Relaxed structures from a DFT study of interstitial N in ZrO2 (P21/c)

They can include metastable forms and reference structures, such as a clean host or a free molecule. Learned potentials proposed many of the starting structures, and made any amorphous part.

A periodic cell (NO96Zr48, atomic moments summing to 0.8 μB), relaxed in r2SCAN:
145
Lattice="-4.2916 10.4506 -5.2504 -4.2916 -10.4506 -5.2504 -6.8758 0 10.5295" pbc="T T T"
Zr -7.682 0.217 -8.971
O -8.771 -1.346 -7.753
O -6.921 0.871 -7.052
O -6.94 -4.373 -7.033
Zr -10.346 -0.219 -6.764
Zr -8.121 -2.837 -6.346
Zr -8.103 2.396 -6.341
O -6.387 -1.75 -6.072
O -6.356 3.471 -6.065
O -4.536 -9.189 -5.357
O -4.535 -3.957 -5.361
O -9.676 1.267 -5.357
O -4.476 1.272 -5.366
O -4.528 6.489 -5.361
O -9.206 -1.272 -5.127
O -7.377 -3.488 -4.422
O -7.338 1.734 -4.425
O -7.362 6.957 -4.407
Zr -5.625 -7.624 -4.152
Zr -10.776 -2.398 -4.134
Zr -5.65 -2.415 -4.144
Zr -5.586 2.818 -4.141
Zr -5.622 8.044 -4.131
Zr -8.551 -5.019 -3.716
Zr -3.39 -5.012 -3.729
Zr -8.538 0.219 -3.721
Zr -8.535 5.43 -3.71
Zr -3.354 5.449 -3.732
Zr -3.463 0.137 -3.636
O -6.801 -6.089 -3.453
O -11.961 -0.869 -3.436
O -6.817 -0.881 -3.432
O -6.796 4.34 -3.441
O -4.959 -9.106 -2.733
O -10.132 -3.896 -2.72
O -4.965 -3.892 -2.733
O -10.117 1.345 -2.733
O -5.039 1.312 -2.698
O -4.956 6.563 -2.731
O -4.479 -6.575 -2.509
O -9.639 -1.355 -2.501
O -4.513 -1.373 -2.489
O -9.635 3.881 -2.501
O -4.466 3.876 -2.516
O -7.794 -4.366 -1.798
O -2.644 -4.37 -1.796
O -12.947 0.868 -1.791
O -7.812 0.852 -1.788
O -7.787 6.086 -1.79
O -2.71 0.726 -1.676
Zr -6.053 -5.448 -1.52
Zr -11.208 -0.219 -1.516
Zr -6.083 -0.223 -1.491
Zr -6.048 4.996 -1.524
Zr -8.983 -2.845 -1.09
Zr -3.819 -2.849 -1.077
Zr -8.974 2.396 -1.095
Zr -3.81 2.375 -1.113
Zr -8.971 7.618 -1.087
O -2.061 3.448 -0.867
O -7.229 -6.97 -0.811
O -7.251 -1.76 -0.801
O -2.075 -1.795 -0.786
O -12.388 -1.742 -0.805
O -7.239 3.482 -0.81
O -7.237 8.703 -0.808
O -10.561 -3.955 -0.092
O -5.396 -3.968 -0.1
O -10.551 1.269 -0.107
O -5.398 1.262 -0.094
O -10.549 6.498 -0.097
O -5.403 6.484 -0.102
O -10.06 -6.478 0.125
O -4.9 -6.498 0.121
O -10.066 -1.272 0.126
O -4.916 -1.278 0.133
O -4.905 3.946 0.114
O -10.067 3.961 0.126
O -8.209 -8.703 0.839
O -8.223 -3.487 0.832
O -13.378 1.74 0.839
O -8.214 1.735 0.806
O -3.079 1.768 0.838
O -8.221 6.965 0.84
O -13.4 -3.42 0.863
Zr -6.484 -7.616 1.114
Zr -11.637 -2.385 1.128
Zr -6.488 -2.401 1.119
Zr -11.651 2.835 1.102
Zr -6.484 2.824 1.107
Zr -9.405 -4.996 1.545
Zr -9.399 0.219 1.521
Zr -4.244 0.22 1.529
Zr -9.402 5.448 1.538
O -7.666 -6.085 1.818
O -12.814 -0.858 1.836
O -7.672 -0.881 1.823
O -2.511 -0.868 1.812
O -7.687 4.332 1.843
O -12.821 4.354 1.832
O -5.82 -3.882 2.527
O -10.985 1.349 2.516
O -5.818 1.344 2.519
O -10.977 6.564 2.534
O -10.953 -3.846 2.551
O -10.498 3.873 2.743
O -10.47 -6.577 2.764
O -10.49 -1.321 2.77
O -5.346 -1.342 2.761
O -5.351 3.878 2.751
O -10.492 9.105 2.765
O -8.625 0.923 3.382
O -8.64 -4.338 3.465
O -3.493 0.866 3.454
O -8.663 6.08 3.48
Zr -6.919 -5.439 3.741
Zr -6.914 -0.206 3.737
Zr -12.063 -5.426 3.751
Zr -12.072 -0.225 3.761
Zr -12.075 5.014 3.756
Zr -6.934 4.991 3.759
Zr -9.865 2.401 4.091
Zr -9.842 -8.066 4.171
Zr -9.834 -2.82 4.182
Zr -4.669 2.393 4.157
Zr -9.832 7.623 4.176
O -8.104 -6.969 4.445
O -8.122 -1.696 4.48
O -8.135 3.456 4.501
O -6.208 1.277 5.144
O -10.924 -6.496 5.392
O -10.96 -1.281 5.404
O -5.78 -1.266 5.387
O -10.907 3.969 5.372
O -10.927 9.181 5.398
O -8.794 1.277 5.861
O -9.077 -3.497 6.087
Zr -7.354 -2.39 6.385
Zr -7.322 2.859 6.399
Zr -5.11 0.222 6.788
N -9.388 2.159 6.759
O -8.391 4.561 7.028
O -8.582 -0.958 7.176
O -6.708 1.337 7.789
Zr -7.784 -0.253 9.036

A periodic cell (NO96Zr48, charge +2, atomic moments summing to 0.8 μB), relaxed in r2SCAN:
145
Lattice="-4.2916 10.4506 -5.2504 -4.2916 -10.4506 -5.2504 -6.8758 0 10.5295" pbc="T T T"
Zr -7.642 0.203 -9.007
O -8.776 -1.332 -7.755
O -6.92 -4.313 -7.081
O -6.925 0.848 -7.06
Zr -10.34 -0.202 -6.766
Zr -8.104 2.385 -6.375
Zr -8.113 -2.803 -6.345
O -6.366 3.462 -6.086
O -6.373 -1.735 -6.042
O -4.534 -9.187 -5.37
O -4.531 -3.952 -5.353
O -9.672 1.282 -5.36
O -4.514 1.277 -5.358
O -4.567 6.464 -5.363
O -9.199 -1.255 -5.134
O -7.354 -3.481 -4.42
O -7.328 1.758 -4.445
O -7.384 6.969 -4.426
Zr -10.768 -2.406 -4.157
Zr -5.644 -7.635 -4.125
Zr -5.616 -2.395 -4.138
Zr -5.603 2.847 -4.144
Zr -5.671 8.063 -4.112
Zr -8.459 0.236 -3.773
Zr -8.533 -5.005 -3.716
Zr -3.392 -4.989 -3.707
Zr -3.386 0.227 -3.721
Zr -8.541 5.439 -3.722
Zr -3.381 5.453 -3.728
O -6.81 -6.105 -3.424
O -6.772 -0.848 -3.443
O -6.8 4.358 -3.438
O -11.923 -0.863 -3.339
O -4.959 -9.116 -2.746
O -10.108 -3.875 -2.722
O -4.973 -3.882 -2.723
O -10.087 1.339 -2.741
O -4.959 1.359 -2.726
O -4.958 6.577 -2.736
O -4.473 -6.572 -2.514
O -9.527 -1.369 -2.527
O -4.474 -1.337 -2.5
O -9.633 3.876 -2.505
O -4.462 3.897 -2.507
O -7.783 -4.386 -1.783
O -2.649 -4.362 -1.798
O -7.806 0.863 -1.794
O -2.624 0.892 -1.807
O -7.78 6.1 -1.801
Zr -10.89 -0.184 -1.594
Zr -6.039 -5.459 -1.509
Zr -6.049 -0.21 -1.504
O -12.956 0.681 -1.501
Zr -6.037 5.026 -1.523
Zr -8.925 -2.879 -1.08
Zr -3.838 -2.829 -1.092
Zr -8.924 2.443 -1.075
Zr -3.825 2.403 -1.088
Zr -8.964 7.612 -1.1
O -7.246 -6.979 -0.784
O -7.236 -1.743 -0.804
O -2.114 -1.739 -0.819
O -12.607 -1.385 -0.755
O -7.22 3.505 -0.792
O -2.087 3.49 -0.807
O -7.249 8.729 -0.787
N -13.228 -0.185 -0.48
O -5.413 -3.961 -0.1
O -10.57 -3.933 -0.09
O -10.51 1.271 -0.11
O -5.403 1.28 -0.097
O -10.547 6.506 -0.09
O -5.392 6.508 -0.106
O -4.904 -6.495 0.115
O -10.129 -1.292 0.085
O -4.919 -1.261 0.131
O -10.069 3.974 0.123
O -4.905 3.969 0.13
O -10.066 -6.485 0.152
O -13.35 -3.469 0.77
O -8.229 -3.478 0.847
O -3.075 1.743 0.832
O -8.215 1.765 0.848
O -8.215 6.976 0.821
O -8.227 -8.729 0.933
O -13.446 1.897 0.938
Zr -6.487 -7.603 1.103
Zr -6.478 -2.394 1.12
Zr -11.639 2.838 1.132
Zr -6.476 2.846 1.135
Zr -11.609 -2.435 1.204
Zr -9.393 0.233 1.549
Zr -4.264 0.227 1.545
Zr -9.403 5.458 1.538
Zr -9.394 -5.008 1.555
O -7.661 -6.076 1.817
O -7.679 -0.868 1.816
O -2.542 -0.865 1.834
O -12.797 4.406 1.796
O -7.679 4.374 1.84
O -12.825 -0.943 1.894
O -5.828 -3.888 2.53
O -10.982 1.345 2.522
O -5.831 1.353 2.537
O -11.006 6.562 2.541
O -10.977 -3.866 2.559
O -10.52 -6.526 2.781
O -10.474 -1.341 2.764
O -5.356 -1.344 2.756
O -10.489 3.889 2.762
O -5.349 3.885 2.773
O -10.487 9.101 2.769
O -8.623 6.211 3.443
O -8.661 -4.375 3.491
O -8.654 0.881 3.455
O -3.508 0.88 3.48
Zr -6.91 -5.437 3.743
Zr -6.925 -0.209 3.732
Zr -12.098 4.978 3.744
Zr -6.924 5.023 3.748
Zr -12.11 -5.419 3.767
Zr -12.065 -0.217 3.775
Zr -9.913 -7.912 4.247
Zr -9.825 -2.823 4.194
Zr -9.829 2.407 4.177
Zr -4.688 2.399 4.181
Zr -9.981 7.551 4.164
O -8.074 -7.047 4.392
O -8.091 -1.739 4.457
O -8.101 3.509 4.468
O -6.254 1.263 5.163
O -10.942 -6.476 5.395
O -10.914 -1.262 5.398
O -5.768 -1.264 5.38
O -10.915 3.962 5.394
O -11.013 9.115 5.414
O -9.095 -3.455 6.115
O -9.059 1.746 6.098
Zr -7.365 -2.392 6.371
Zr -7.343 2.836 6.388
Zr -5.13 0.16 6.744
O -8.505 -0.84 7.084
O -8.529 4.369 7.085
O -6.549 1.361 7.815
Zr -7.806 -0.22 9.022

A periodic cell (NO48Zr24, charge -1), relaxed in r2SCAN:
73
Lattice="6.0144 -5.2253 -5.2696 6.0144 5.2253 -5.2696 3.4302 0 10.5104" pbc="T T T"
O 8.561 0.883 -7.081
Zr 10.286 -0.189 -6.796
Zr 7.37 2.422 -6.392
Zr 7.397 -2.815 -6.344
O 9.107 -1.7 -6.069
O 10.953 1.29 -5.361
O 11.446 -1.239 -5.172
O 6.398 3.881 -5.187
O 6.279 -1.231 -5.144
O 8.199 -3.479 -4.462
O 8.148 1.738 -4.474
Zr 9.871 -2.362 -4.17
Zr 9.847 2.86 -4.181
Zr 6.93 0.247 -3.757
Zr 12.089 0.257 -3.751
O 8.674 -0.851 -3.457
O 5.375 1.403 -2.775
O 10.507 1.375 -2.761
O 5.389 -3.795 -2.644
O 5.855 -1.298 -2.523
O 11.011 -1.309 -2.532
O 5.833 3.931 -2.537
O 7.716 -4.301 -1.843
O 2.572 0.917 -1.846
O 7.69 0.904 -1.832
O 12.844 0.926 -1.849
Zr 14.589 -0.192 -1.588
Zr 4.282 -0.184 -1.548
Zr 9.423 -0.192 -1.549
Zr 6.513 -2.795 -1.097
Zr 6.512 2.426 -1.127
O 3.12 -1.729 -0.851
O 8.249 -1.702 -0.827
O 8.238 3.519 -0.843
O 10.046 1.291 -0.151
O 4.953 1.297 -0.14
O 5.426 -1.242 0.111
O 10.583 -1.235 0.094
O 14.305 0.519 0.443
O 7.283 -3.469 0.8
O 7.27 1.767 0.798
O 12.222 1.925 0.885
Zr 9.017 -2.368 1.085
Zr 9.01 2.864 1.076
Zr 0.894 0.246 1.512
Zr 6.096 0.243 1.508
Zr 11.215 0.248 1.526
O 2.65 -0.856 1.8
O 7.813 -0.862 1.802
O 7.799 4.367 1.783
O 12.877 -0.922 1.852
O 9.69 -3.857 2.447
O 4.528 1.372 2.493
O 9.636 1.359 2.501
O 4.986 -1.318 2.729
O 10.13 -1.323 2.741
O 10.159 3.899 2.686
O 6.829 0.868 3.435
Zr 3.406 -0.178 3.705
Zr 8.567 -0.214 3.736
Zr 5.622 -2.793 4.15
Zr 5.667 2.416 4.134
O 7.374 -1.744 4.438
O 7.414 3.459 4.391
N 9.293 -3.913 5.109
O 4.084 1.313 5.111
O 9.227 1.281 5.12
O 4.532 -1.208 5.335
O 6.423 1.768 6.037
Zr 8.151 2.905 6.313
Zr 8.099 -2.41 6.364
Zr 5.239 0.258 6.75
O 6.984 -0.811 7.036

A periodic cell (NO48Zr24, charge +1), relaxed in r2SCAN:
73
Lattice="6.0144 -5.2253 -5.2696 6.0144 5.2253 -5.2696 3.4302 0 10.5104" pbc="T T T"
O 8.601 0.939 -7.086
Zr 10.347 -0.138 -6.788
Zr 7.361 2.416 -6.365
O 8.863 -1.537 -5.848
O 10.997 1.317 -5.404
O 6.209 -1.293 -5.155
O 11.467 -1.324 -5.236
O 6.235 3.974 -5.163
N 8.872 -0.52 -4.762
O 8.186 -3.566 -4.531
O 8.022 1.902 -4.385
Zr 9.991 -2.528 -4.19
Zr 9.835 2.843 -4.171
Zr 6.895 0.24 -3.802
Zr 12.071 0.214 -3.79
O 8.477 -1.149 -3.488
O 5.359 -3.895 -2.751
O 10.468 1.301 -2.791
O 5.358 1.357 -2.772
O 10.933 -1.354 -2.579
O 5.81 -1.334 -2.531
O 5.86 3.898 -2.538
O 7.721 0.821 -1.893
O 12.82 0.882 -1.892
O 2.574 0.985 -1.868
O 7.705 -4.336 -1.842
Zr 14.535 -0.239 -1.568
Zr 4.258 -0.221 -1.544
Zr 9.466 -0.195 -1.493
Zr 6.554 2.379 -1.171
Zr 6.532 -2.804 -1.127
O 3.063 -1.693 -0.804
O 8.26 -1.721 -0.85
O 8.26 3.462 -0.85
O 4.944 1.274 -0.148
O 10.085 1.256 -0.13
O 5.417 -1.258 0.094
O 10.581 -1.269 0.107
O 7.278 1.694 0.749
O 7.285 -3.508 0.78
O 12.43 1.668 0.766
Zr 8.999 -2.411 1.078
Zr 8.988 2.819 1.089
Zr 0.948 0.212 1.52
Zr 6.116 0.178 1.502
Zr 11.237 0.203 1.545
O 7.811 -0.907 1.804
O 2.682 -0.844 1.822
O 7.757 4.295 1.806
O 12.901 -0.981 1.951
O 9.623 -3.911 2.49
O 4.541 1.306 2.506
O 9.671 1.324 2.49
O 4.987 -1.372 2.734
O 10.122 -1.375 2.741
O 10.107 3.882 2.733
O 6.862 0.898 3.399
Zr 3.412 -0.229 3.728
Zr 8.555 -0.231 3.719
Zr 10.686 -2.897 4.141
Zr 5.64 -2.844 4.137
Zr 5.654 2.375 4.149
O 7.333 -1.728 4.445
O 7.316 3.538 4.48
O 9.195 -3.962 5.123
O 4.076 1.271 5.128
O 9.21 1.267 5.101
O 4.542 -1.279 5.376
O 6.421 1.694 6.018
Zr 8.09 -2.391 6.358
Zr 8.122 2.846 6.359
Zr 5.205 0.225 6.768
O 6.893 -0.908 7.09

A periodic cell (NO48Zr24, atomic moments summing to 0.8 μB), relaxed in r2SCAN:
73
Lattice="6.0144 -5.2253 -5.2696 6.0144 5.2253 -5.2696 3.4302 0 10.5104" pbc="T T T"
O 8.414 0.68 -7.03
Zr 10.238 -0.237 -6.785
Zr 7.349 -2.859 -6.379
Zr 7.325 2.343 -6.37
O 9.11 -1.808 -6.099
O 10.917 1.239 -5.371
O 6.28 -1.287 -5.171
O 11.414 -1.287 -5.151
O 6.206 3.942 -5.133
O 8.115 -3.534 -4.466
O 8.163 1.727 -4.498
Zr 9.838 -2.424 -4.177
Zr 9.877 2.819 -4.09
Zr 6.953 0.207 -3.771
Zr 12.078 0.191 -3.744
O 8.674 -0.884 -3.476
O 5.383 1.36 -2.764
O 5.344 -3.891 -2.745
O 10.504 1.336 -2.737
O 5.905 -1.337 -2.559
O 10.975 -1.361 -2.529
O 5.815 3.881 -2.501
O 2.56 0.908 -1.883
O 7.674 -4.354 -1.818
O 12.815 0.831 -1.806
O 7.695 0.883 -1.847
Zr 4.336 -0.163 -1.608
O 3.42 -2.206 -1.544
Zr 9.4 -0.241 -1.533
Zr 14.563 -0.236 -1.544
Zr 6.466 -2.846 -1.114
Zr 6.509 2.403 -1.109
O 8.203 -1.747 -0.828
O 8.227 3.483 -0.8
N 2.798 -1.368 -0.642
O 10.067 1.249 -0.123
O 4.953 1.255 -0.132
O 5.359 -1.3 0.099
O 10.539 -1.288 0.093
O 7.226 -3.497 0.813
O 7.25 1.727 0.814
O 12.375 1.764 0.853
Zr 8.968 -2.418 1.087
Zr 8.987 2.815 1.102
Zr 0.894 0.198 1.541
Zr 6.069 0.205 1.512
Zr 11.199 0.184 1.515
O 7.782 -0.894 1.796
O 12.956 -0.863 1.771
O 7.796 4.342 1.802
O 2.61 -0.939 1.882
O 9.629 -3.912 2.503
O 4.483 1.316 2.498
O 9.606 1.318 2.491
O 10.099 -1.389 2.71
O 10.131 3.857 2.724
O 4.977 -1.364 2.756
O 6.804 0.835 3.443
Zr 3.389 -0.229 3.742
Zr 8.548 -0.247 3.716
Zr 5.63 2.379 4.135
Zr 5.641 -2.857 4.175
O 7.389 -1.798 4.413
O 7.363 3.452 4.402
O 9.206 -3.972 5.139
O 9.209 1.247 5.13
O 4.043 1.258 5.138
O 4.546 -1.282 5.368
O 6.352 1.775 6.05
Zr 8.1 2.831 6.346
Zr 8.118 -2.391 6.357
Zr 5.205 0.222 6.756
O 7.016 -0.746 6.929

A periodic cell (NO48Zr24, atomic moments summing to 0.8 μB), relaxed in r2SCAN:
73
Lattice="6.0144 -5.2253 -5.2696 6.0144 5.2253 -5.2696 3.4302 0 10.5104" pbc="T T T"
O 8.565 0.983 -7.163
Zr 10.286 -0.186 -6.842
Zr 7.363 -2.798 -6.399
O 9.062 -1.63 -6.07
O 10.913 1.315 -5.438
O 6.245 -1.264 -5.17
O 11.43 -1.22 -5.195
O 6.192 3.886 -5.168
O 8.134 1.69 -4.554
O 8.089 -3.368 -4.445
Zr 9.85 -2.356 -4.202
Zr 9.884 2.784 -4.136
Zr 6.947 0.217 -3.772
Zr 12.1 0.221 -3.783
O 8.665 -0.855 -3.446
O 5.379 -3.887 -2.807
O 10.518 1.339 -2.787
O 5.385 1.359 -2.792
O 10.982 -1.341 -2.559
O 5.85 -1.333 -2.542
O 5.806 3.9 -2.548
O 2.639 1.148 -2.045
O 7.727 -4.333 -1.903
O 7.716 0.934 -1.872
O 12.851 0.909 -1.881
Zr 9.404 -0.22 -1.552
Zr 14.561 -0.214 -1.558
Zr 4.29 -0.081 -1.585
Zr 6.499 -2.845 -1.187
Zr 6.531 2.446 -1.148
O 8.203 -1.71 -0.841
O 2.88 -1.621 -0.784
O 8.202 3.564 -0.74
N 2.67 -0.357 -0.207
O 10.079 1.283 -0.151
O 4.984 1.366 -0.165
O 5.336 -1.264 0.072
O 10.541 -1.268 0.078
O 7.257 -3.514 0.734
O 12.43 1.704 0.749
O 7.288 1.712 0.765
Zr 8.973 -2.397 1.058
Zr 8.977 2.848 1.086
Zr 1.041 0.16 1.42
Zr 6.055 0.229 1.456
Zr 11.207 0.231 1.477
O 7.752 -0.923 1.79
O 12.889 -0.908 1.802
O 7.774 4.332 1.819
O 2.545 -1.137 2.013
O 4.471 1.326 2.448
O 9.642 -3.898 2.454
O 9.603 1.311 2.472
O 4.984 -1.345 2.72
O 10.101 -1.338 2.709
O 10.116 3.87 2.728
O 6.814 0.889 3.357
Zr 8.502 -0.254 3.69
Zr 3.411 -0.227 3.733
Zr 5.642 -2.837 4.141
Zr 10.641 2.305 4.1
Zr 5.628 2.386 4.092
O 7.341 -1.727 4.449
O 7.318 3.522 4.421
O 9.249 -3.967 5.073
O 9.161 1.235 5.101
O 4.056 1.286 5.104
O 4.549 -1.266 5.354
O 6.418 1.676 5.931
Zr 8.073 2.845 6.339
Zr 8.138 -2.395 6.355
Zr 5.207 0.247 6.735
O 6.902 -0.913 7.103

A periodic cell (NO48Zr24, charge +2, atomic moments summing to 0.8 μB), relaxed in r2SCAN:
73
Lattice="6.0144 -5.2253 -5.2696 6.0144 5.2253 -5.2696 3.4302 0 10.5104" pbc="T T T"
O 8.515 0.9 -7.092
Zr 10.211 -0.155 -6.813
Zr 7.365 -2.827 -6.401
Zr 7.332 2.406 -6.362
O 9.095 -1.712 -6.066
O 10.93 1.259 -5.391
O 6.269 -1.273 -5.175
O 11.418 -1.264 -5.169
O 6.261 3.956 -5.165
O 8.11 -3.47 -4.469
O 8.069 1.718 -4.394
Zr 9.809 -2.397 -4.162
Zr 9.801 2.789 -4.174
Zr 6.875 0.149 -3.813
Zr 12.104 0.231 -3.766
O 8.65 -0.829 -3.406
O 5.349 -3.851 -2.763
O 10.509 1.304 -2.76
O 5.462 1.388 -2.749
O 11.022 -1.388 -2.553
O 5.786 3.964 -2.561
O 5.87 -1.304 -2.512
O 12.87 0.887 -1.879
O 7.655 -4.379 -1.848
O 2.584 0.928 -1.842
Zr 14.577 -0.224 -1.563
Zr 9.558 -0.306 -1.525
Zr 4.262 -0.224 -1.513
O 7.649 0.878 -1.508
Zr 6.358 2.633 -1.164
Zr 6.505 -2.841 -1.132
O 8.32 -1.855 -0.904
O 3.044 -1.731 -0.803
O 8.191 3.487 -0.814
N 7.598 0.459 -0.205
O 4.993 1.302 -0.106
O 10.125 1.267 -0.15
O 5.357 -1.328 0.094
O 10.593 -1.287 0.089
O 7.438 1.544 0.62
O 7.276 -3.532 0.762
O 12.423 1.729 0.779
Zr 8.994 -2.427 1.066
Zr 9.123 2.903 1.091
Zr 5.982 0.071 1.54
Zr 0.913 0.239 1.495
Zr 11.218 0.218 1.495
O 2.627 -0.885 1.806
O 12.919 -0.89 1.797
O 7.78 4.252 1.798
O 7.731 -1.002 1.856
O 9.672 -3.892 2.477
O 4.468 1.306 2.491
O 9.639 1.37 2.468
O 4.95 -1.367 2.727
O 10.121 -1.333 2.709
O 10.163 3.903 2.72
O 6.863 0.925 3.303
Zr 3.367 -0.209 3.713
Zr 8.546 -0.229 3.68
Zr 5.673 -2.847 4.133
Zr 5.667 2.345 4.119
O 7.364 3.502 4.431
O 7.344 -1.692 4.463
O 9.225 -3.95 5.101
O 4.096 1.248 5.126
O 9.202 1.253 5.102
O 4.567 -1.264 5.353
O 6.447 1.691 6.006
Zr 8.11 -2.393 6.345
Zr 8.11 2.847 6.317
Zr 5.247 0.238 6.772
O 6.961 -0.876 7.099

A periodic cell (NO48Zr24, charge -1), relaxed in r2SCAN:
73
Lattice="6.0144 -5.2253 -5.2696 6.0144 5.2253 -5.2696 3.4302 0 10.5104" pbc="T T T"
O 8.559 0.888 -7.105
Zr 10.292 -0.211 -6.828
Zr 7.377 -2.845 -6.406
Zr 7.38 2.393 -6.394
O 9.111 -1.752 -6.133
O 10.952 1.266 -5.41
O 6.273 -1.272 -5.181
O 11.434 -1.278 -5.185
O 6.252 3.946 -5.164
O 8.12 -3.488 -4.478
O 8.143 1.729 -4.469
Zr 9.864 -2.398 -4.186
Zr 9.859 2.836 -4.183
Zr 6.94 0.223 -3.778
Zr 12.089 0.206 -3.772
O 8.662 -0.886 -3.497
O 5.381 -3.865 -2.767
O 5.356 1.33 -2.771
O 10.523 1.344 -2.79
O 10.994 -1.345 -2.571
O 5.866 -1.338 -2.547
O 5.854 3.876 -2.535
O 7.695 -4.352 -1.855
O 7.701 0.887 -1.876
O 12.847 0.89 -1.861
O 2.535 0.827 -1.8
Zr 9.431 -0.218 -1.58
Zr 14.563 -0.221 -1.554
Zr 4.28 -0.253 -1.545
Zr 6.5 2.385 -1.154
Zr 6.52 -2.837 -1.13
O 8.227 -1.735 -0.859
O 8.221 3.501 -0.852
O 3.077 -1.731 -0.783
O 10.086 1.307 -0.182
O 4.93 1.265 -0.141
O 10.497 -1.186 0.044
O 5.42 -1.281 0.078
O 7.289 1.707 0.715
O 12.416 1.744 0.742
O 7.273 -3.503 0.778
Zr 9.016 -2.399 1.064
Zr 8.988 2.826 1.055
Zr 0.91 0.211 1.504
Zr 6.087 0.234 1.478
Zr 11.25 0.234 1.465
O 2.645 -0.882 1.798
O 7.796 -0.917 1.78
O 13.049 -0.726 1.752
O 7.791 4.323 1.802
O 9.675 1.34 2.444
O 9.61 -3.895 2.514
O 4.503 1.334 2.495
O 4.984 -1.336 2.717
O 10.142 -1.339 2.704
O 10.116 3.869 2.722
O 6.908 0.952 3.253
Zr 3.403 -0.222 3.708
Zr 8.562 -0.208 3.672
Zr 5.647 -2.82 4.121
Zr 5.655 2.334 4.205
O 7.357 -1.683 4.434
O 7.319 3.526 4.457
O 9.224 -3.961 5.113
O 4.025 1.259 5.124
O 9.284 1.271 5.074
O 4.534 -1.27 5.35
N 6.704 1.24 5.755
Zr 8.136 -2.387 6.333
Zr 8.075 2.809 6.316
O 5.928 2.292 6.459
Zr 5.2 0.19 6.803
O 6.889 -1.034 7.164

A periodic cell (NO48Zr24, charge +3), relaxed in HSE06:
73
Lattice="6.0144 -5.2253 -5.2696 6.0144 5.2253 -5.2696 3.4302 0 10.5104" pbc="T T T"
O 8.552 0.935 -7.106
Zr 10.272 -0.212 -6.784
Zr 7.369 -2.827 -6.366
O 9.162 -1.869 -6.17
O 11.028 1.312 -5.379
O 11.437 -1.283 -5.157
O 6.278 3.94 -5.164
O 6.23 -1.262 -5.095
N 8.947 0.178 -4.722
O 8.314 1.237 -4.517
O 8.13 -3.444 -4.406
Zr 9.964 -2.595 -4.263
O 8.67 -0.696 -3.883
Zr 12.119 0.223 -3.752
Zr 6.518 0.184 -3.578
O 10.489 1.345 -2.764
O 5.396 -3.9 -2.741
O 5.205 1.376 -2.692
O 10.787 -1.345 -2.557
O 5.78 -1.354 -2.468
O 5.844 3.882 -2.529
O 7.666 0.878 -1.97
O 7.734 -4.363 -1.85
O 12.83 0.888 -1.859
O 2.456 0.798 -1.765
Zr 14.557 -0.188 -1.552
Zr 4.13 -0.272 -1.465
Zr 9.455 -0.144 -1.421
Zr 6.57 -2.872 -1.11
Zr 6.527 2.427 -1.112
O 8.238 -1.676 -0.886
O 8.238 3.492 -0.815
O 3.033 -1.802 -0.691
O 4.959 1.238 -0.114
O 10.086 1.28 -0.107
O 5.429 -1.251 0.139
O 10.555 -1.25 0.121
O 7.294 1.708 0.741
O 7.307 -3.5 0.778
O 12.399 1.727 0.782
Zr 9.017 -2.405 1.091
Zr 4.021 -2.307 1.145
Zr 8.975 2.855 1.082
Zr 0.932 0.196 1.539
Zr 6.172 0.217 1.547
Zr 11.217 0.224 1.551
O 2.648 -0.977 1.837
O 7.844 -0.899 1.843
O 12.953 -0.83 1.822
O 7.767 4.32 1.834
O 9.663 -3.873 2.48
O 4.567 1.295 2.499
O 9.641 1.363 2.515
O 5.031 -1.341 2.75
O 10.108 3.888 2.713
O 10.143 -1.33 2.776
O 6.886 0.922 3.43
Zr 3.425 -0.227 3.732
Zr 8.563 -0.227 3.743
Zr 10.725 2.458 4.041
Zr 5.638 2.404 4.144
Zr 5.673 -2.819 4.171
O 7.371 -1.732 4.463
O 7.338 3.543 4.46
O 9.237 -3.964 5.142
O 4.087 1.285 5.113
O 9.305 1.313 5.207
O 4.538 -1.258 5.372
O 6.392 1.743 6.051
Zr 8.066 2.908 6.34
Zr 8.093 -2.466 6.353
Zr 5.222 0.23 6.763
O 6.942 -0.891 7.113

A periodic cell (NO48Zr24, charge +2, net moment 1 μB), relaxed in HSE06:
73
Lattice="6.0144 -5.2253 -5.2696 6.0144 5.2253 -5.2696 3.4302 0 10.5104" pbc="T T T"
O 8.557 0.973 -7.104
Zr 10.274 -0.195 -6.812
Zr 7.285 -2.689 -6.299
O 9.091 -1.771 -6.129
O 10.932 1.299 -5.395
O 6.256 -1.259 -5.16
O 11.409 -1.25 -5.162
O 6.168 3.896 -5.135
O 8.156 1.773 -4.55
O 8.042 -3.33 -4.369
Zr 9.84 -2.391 -4.173
Zr 9.899 2.794 -4.099
Zr 7.028 0.253 -3.781
Zr 12.095 0.202 -3.744
O 8.725 -0.802 -3.489
O 5.369 -3.891 -2.756
O 5.392 1.335 -2.769
O 10.53 1.349 -2.752
O 5.948 -1.365 -2.552
O 10.977 -1.353 -2.507
O 5.808 3.888 -2.515
O 7.702 -4.385 -1.855
O 7.691 0.898 -1.859
O 12.861 0.892 -1.851
Zr 4.587 -0.19 -1.629
Zr 9.408 -0.224 -1.526
Zr 14.542 -0.229 -1.534
O 2.524 0.678 -1.525
Zr 6.559 -2.898 -1.118
Zr 6.53 2.451 -1.104
O 8.237 -1.743 -0.819
O 2.861 -1.367 -0.787
O 8.238 3.503 -0.789
N 2.247 -0.19 -0.519
O 4.967 1.273 -0.152
O 10.089 1.263 -0.128
O 5.34 -1.29 0.055
O 10.542 -1.28 0.127
O 7.28 -3.529 0.78
O 7.259 1.735 0.797
O 12.411 1.731 0.787
Zr 8.991 -2.403 1.098
Zr 8.961 2.826 1.089
Zr 0.965 0.204 1.485
Zr 6.068 0.23 1.516
Zr 11.209 0.23 1.515
O 7.758 -0.909 1.814
O 12.916 -0.862 1.822
O 7.796 4.339 1.835
O 2.641 -0.961 1.866
O 9.782 -3.876 2.518
O 4.484 1.333 2.479
O 9.61 1.335 2.504
O 4.988 -1.356 2.737
O 10.085 -1.308 2.748
O 10.118 3.869 2.737
O 6.792 0.885 3.424
Zr 3.413 -0.226 3.714
Zr 8.482 -0.225 3.708
Zr 10.643 2.324 4.116
Zr 5.654 -2.849 4.164
Zr 5.612 2.398 4.164
O 7.355 -1.731 4.477
O 7.315 3.489 4.469
O 9.215 -3.955 5.121
O 4.07 1.25 5.136
O 9.204 1.246 5.12
O 4.55 -1.273 5.373
O 6.372 1.693 6.149
Zr 8.116 -2.423 6.356
Zr 8.066 2.858 6.37
Zr 5.185 0.149 6.731
O 6.975 -0.882 7.157
